Relaxed structures: ZrTiGeSi3

Biaxial strain was applied to ZrTiGeSi3 in the (001) plane. Positive strain is tensile. Indices refer to the conventional cell of the ordered crystal (C2). The atoms and the rest of the lattice relaxed, so that the only stress is the imposed one.

ZrTiGeSi3 (C2), relaxed in PBE:
{"group": "C2", "cell": {"a": 5.027, "b": 8.598, "c": 5.086, "beta": 119.53}, "sites": [["Ge", "2a", 0, 0.1627, 0], ["Si", "2a", 0, 0.8391, 0], ["Si", "2b", 0, 0.59, 0.5], ["Si", "2b", 0, 0.9062, 0.5], ["Ti", "2b", 0, 0.2521, 0.5], ["Zr", "2a", 0, 0.4999, 0]]}

ZrTiGeSi3 (C2), -1% biaxial strain in the (001) plane, relaxed in PBE:
{"group": "C2", "cell": {"a": 4.977, "b": 8.512, "c": 5.085, "beta": 119.18}, "sites": [["Ge", "2a", 0, 0.1624, 0], ["Si", "2a", 0, 0.8392, 0], ["Si", "2b", 0, 0.5901, 0.5], ["Si", "2b", 0, 0.9065, 0.5], ["Ti", "2b", 0, 0.2518, 0.5], ["Zr", "2a", 0, 0.5, 0]]}

ZrTiGeSi3 (C2), -2% biaxial strain in the (001) plane, relaxed in PBE:
{"group": "C2", "cell": {"a": 4.927, "b": 8.426, "c": 5.083, "beta": 118.82}, "sites": [["Ge", "2a", 0, 0.1622, 0], ["Si", "2a", 0, 0.8393, 0], ["Si", "2b", 0, 0.5902, 0.5], ["Si", "2b", 0, 0.9066, 0.5], ["Ti", "2b", 0, 0.2517, 0.5], ["Zr", "2a", 0, 0.5, 0]]}

ZrTiGeSi3 (C2), -3% biaxial strain in the (001) plane, relaxed in PBE:
{"group": "C2", "cell": {"a": 4.877, "b": 8.34, "c": 5.084, "beta": 118.47}, "sites": [["Ge", "2a", 0, 0.162, 0], ["Si", "2a", 0, 0.8395, 0], ["Si", "2b", 0, 0.5902, 0.5], ["Si", "2b", 0, 0.9068, 0.5], ["Ti", "2b", 0, 0.2516, 0.5], ["Zr", "2a", 0, 0.5, 0]]}

ZrTiGeSi3 (C2), -3% biaxial strain in the (001) plane, other dimensions held, relaxed in PBE:
{"group": "C2", "cell": {"a": 4.877, "b": 8.34, "c": 5.049, "beta": 118.79}, "sites": [["Ge", "2a", 0, 0.1625, 0], ["Si", "2a", 0, 0.8393, 0], ["Si", "2b", 0, 0.5898, 0.5], ["Si", "2b", 0, 0.9068, 0.5], ["Ti", "2b", 0, 0.2514, 0.5], ["Zr", "2a", 0, 0.5002, 0]]}
